Relaxed structures: MnSe2

Films of MnSe2 with (001) faces were cut to different thicknesses. Each has the bulk's composition, and bare surfaces. The in-plane lattice was held at the bulk's, and all atoms relaxed.

The (001) surface of MnSe2 (Pa-3), 5.8 Å film, spin-polarized, not the ground state, relaxed in PBEsol:
12
Lattice="5.7946 0 0 0 5.7946 0 0 0 17.3782" pbc="T T F"
Se 5.008 0.842 6.304
Se 3.684 3.739 6.304
Mn 5.623 2.832 7.382
Mn 3.069 5.729 7.382
Se 2.119 2.121 7.643
Se 0.779 5.018 7.643
Se 5.016 2.121 9.736
Se 3.676 5.018 9.736
Mn 2.725 2.832 9.996
Mn 0.172 5.729 9.996
Se 2.111 0.842 11.074
Se 0.787 3.739 11.074

The (001) surface of MnSe2 (Pa-3), 8.7 Å film, spin-polarized, not the ground state, relaxed in PBEsol:
18
Lattice="5.7946 0 0 0 5.7946 0 0 0 20.2754" pbc="T T F"
Se 5.021 1.108 6.313
Se 3.67 4.005 6.313
Mn 3.029 0.238 7.331
Mn 5.663 3.135 7.331
Se 2.167 2.432 7.879
Se 0.73 5.329 7.879
Se 5.012 2.12 9.529
Se 3.68 5.017 9.529
Mn 0 0 10.138
Mn 2.897 2.897 10.138
Se 2.115 0.777 10.746
Se 0.782 3.675 10.746
Se 5.064 0.465 12.396
Se 3.628 3.362 12.396
Mn 0.131 2.659 12.945
Mn 2.766 5.557 12.945
Se 2.124 1.789 13.963
Se 0.773 4.687 13.963

The (001) surface of MnSe2 (Pa-3), 11.6 Å film, spin-polarized, not the ground state, relaxed in PBEsol:
24
Lattice="5.7946 0 0 0 5.7946 0 0 0 23.1726" pbc="T T F"
Se 5.03 0.96 6.29
Se 3.661 3.857 6.29
Mn 3.037 0.1 7.306
Mn 5.654 2.997 7.306
Se 2.149 2.272 7.864
Se 0.748 5.169 7.864
Se 5.014 1.993 9.489
Se 3.678 4.891 9.489
Mn 2.88 2.761 10.12
Mn 0.017 5.659 10.12
Se 2.17 0.605 10.863
Se 0.728 3.503 10.863
Se 5.067 0.605 12.31
Se 3.625 3.503 12.31
Mn 5.777 2.761 13.053
Mn 2.915 5.659 13.053
Se 2.117 1.993 13.683
Se 0.781 4.891 13.683
Se 5.047 2.272 15.308
Se 3.645 5.169 15.308
Mn 0.14 0.1 15.867
Mn 2.757 2.997 15.867
Se 2.133 0.96 16.882
Se 0.764 3.857 16.882
